InHgI2 (Cm)

This crystal was modelled from InHgBr2 (Cm) by replacing Br by I.

The geometry is from r2SCAN (our DFT code, 500 eV cutoff) under symmetry constraints. Single-point runs followed with the hybrid HSE06 (our DFT code) and the hybrid r2SCAN0+SOC (our DFT code). Values from PBEsol (our DFT code) follow a separate relaxation.

Computing times, on virtual CPUs of a shared AMD EPYC server
Method | k-points | One run
r2SCAN (our DFT code) | 5×5×4 | 3.3 min on 1 CPU
PBEsol (our DFT code) | 5×5×4 | 95 s on 1 CPU
r2SCAN+D3(BJ) (our DFT code) | 5×5×4 | 81 s on 1 CPU
HSE06 (our DFT code) | 3×3×2 | 59 s on 2 CPUs
r2SCAN0+SOC (our DFT code) | 3×3×2 | 4.1 min on 6 CPUs
One run is the wall time to compute the 8-atom cell from scratch, at fixed geometry with those k-points, plus any analysis of its bands, orbitals and charges, which differs between methods.

The formation energy's elemental references include the I2 molecule. r2SCAN0 is a global hybrid on r2SCAN. r2SCAN0 typically makes a semiconductor's gap 0.7 eV too wide.

The crystal is monoclinic (Cm). Its primitive cell in extended XYZ format, in Å:
8
Lattice="3.5351 -6.7929 -0.086 3.5351 6.7929 -0.086 -1.348 0 6.9997" pbc="T T T"
I 1.878 0 6.7
I -0.098 0 2.667
I 3.67 2.256 3.526
I 3.67 -2.256 3.526
In 5.401 0 5.819
In 2.628 0 2.407
Hg 2.275 -3.806 6.908
Hg 2.275 3.806 6.908

At 0 K, r2SCAN finds a vibration that is very soft or unstable.

Band gap (eV): r2SCAN gives 1.81, HSE06 gives 2.02, PBEsol gives 1.17, r2SCAN0+SOC gives 2.79
Formation energy (eV/atom): r2SCAN gives −0.549, PBEsol gives −0.449
Volume per atom (Å³): r2SCAN gives 41.83, PBEsol gives 37.65
Harmonic-mean hole mass (m_e): r2SCAN gives 0.56, PBEsol gives 0.46
Mean electronic permittivity: r2SCAN gives 5.39
Highest TO phonon at Γ (cm⁻¹): r2SCAN gives 185, PBEsol gives 183

In r2SCAN the gap is indirect; the valence edge is mainly Hg s and In s; the conduction edge is mainly I p and In s. MS-PBEl in the program VASP has no result, as its relaxation didn't settle in 14 steps.